Relaxed structures: GaIn2P2As

In GaIn2P2As, every P atom was replaced by N or Sb. Each began in the structure of GaIn2P2As, and the atoms and the lattice relaxed within its symmetry.

GaIn2P2As (P3m1), relaxed in optB86b-vdW (VASP):
{"group": "P3m1", "cell": {"a": 4.137, "c": 10.141}, "sites": [["As", "1c", "2/3", "1/3", 0.9291], ["Ga", "1a", 0, 0, 0.0066], ["In", "1b", "1/3", "2/3", 0.3273], ["In", "1c", "2/3", "1/3", 0.6673], ["P", "1a", 0, 0, 0.2402], ["P", "1b", "1/3", "2/3", 0.5795]]}

GaIn2N2As (P3m1), relaxed in LDA (Quantum ESPRESSO):
{"group": "P3m1", "cell": {"a": 3.626, "c": 9.008}, "sites": [["As", "1c", "2/3", "1/3", 0.9257], ["Ga", "1a", 0, 0, 0.0425], ["In", "1b", "1/3", "2/3", 0.3264], ["In", "1c", "2/3", "1/3", 0.6356], ["N", "1a", 0, 0, 0.2555], ["N", "1b", "1/3", "2/3", 0.5643]]}

GaIn2N2As (P3m1), relaxed in optB86b-vdW (VASP):
{"group": "P3m1", "cell": {"a": 3.694, "c": 9.156}, "sites": [["As", "1c", "2/3", "1/3", 0.9267], ["Ga", "1a", 0, 0, 0.0422], ["In", "1b", "1/3", "2/3", 0.3262], ["In", "1c", "2/3", "1/3", 0.636], ["N", "1a", 0, 0, 0.2547], ["N", "1b", "1/3", "2/3", 0.5642]]}

GaIn2N2As (P3m1), relaxed in PBE (CP2K):
{"group": "P3m1", "cell": {"a": 3.732, "c": 9.248}, "sites": [["As", "1c", "2/3", "1/3", 0.9272], ["Ga", "1a", 0, 0, 0.0422], ["In", "1b", "1/3", "2/3", 0.3261], ["In", "1c", "2/3", "1/3", 0.6362], ["N", "1a", 0, 0, 0.2543], ["N", "1b", "1/3", "2/3", 0.564]]}

GaIn2Sb2As (P3m1), relaxed in LDA (Quantum ESPRESSO):
{"group": "P3m1", "cell": {"a": 4.369, "c": 10.75}, "sites": [["As", "1c", "2/3", "1/3", 0.9284], ["Ga", "1a", 0, 0, 0.9875], ["In", "1b", "1/3", "2/3", 0.3297], ["In", "1c", "2/3", "1/3", 0.6859], ["Sb", "1a", 0, 0, 0.2316], ["Sb", "1b", "1/3", "2/3", 0.5869]]}

GaIn2Sb2As (P3m1), relaxed in optB86b-vdW (VASP):
{"group": "P3m1", "cell": {"a": 4.457, "c": 10.968}, "sites": [["As", "1c", "2/3", "1/3", 0.9284], ["Ga", "1a", 0, 0, 0.9873], ["In", "1b", "1/3", "2/3", 0.3296], ["In", "1c", "2/3", "1/3", 0.6861], ["Sb", "1a", 0, 0, 0.2316], ["Sb", "1b", "1/3", "2/3", 0.5869]]}

GaIn2Sb2As (P3m1), relaxed in PBE (CP2K):
{"group": "P3m1", "cell": {"a": 4.512, "c": 11.081}, "sites": [["As", "1c", "2/3", "1/3", 0.9279], ["Ga", "1a", 0, 0, 0.9868], ["In", "1b", "1/3", "2/3", 0.3296], ["In", "1c", "2/3", "1/3", 0.6861], ["Sb", "1a", 0, 0, 0.232], ["Sb", "1b", "1/3", "2/3", 0.5876]]}
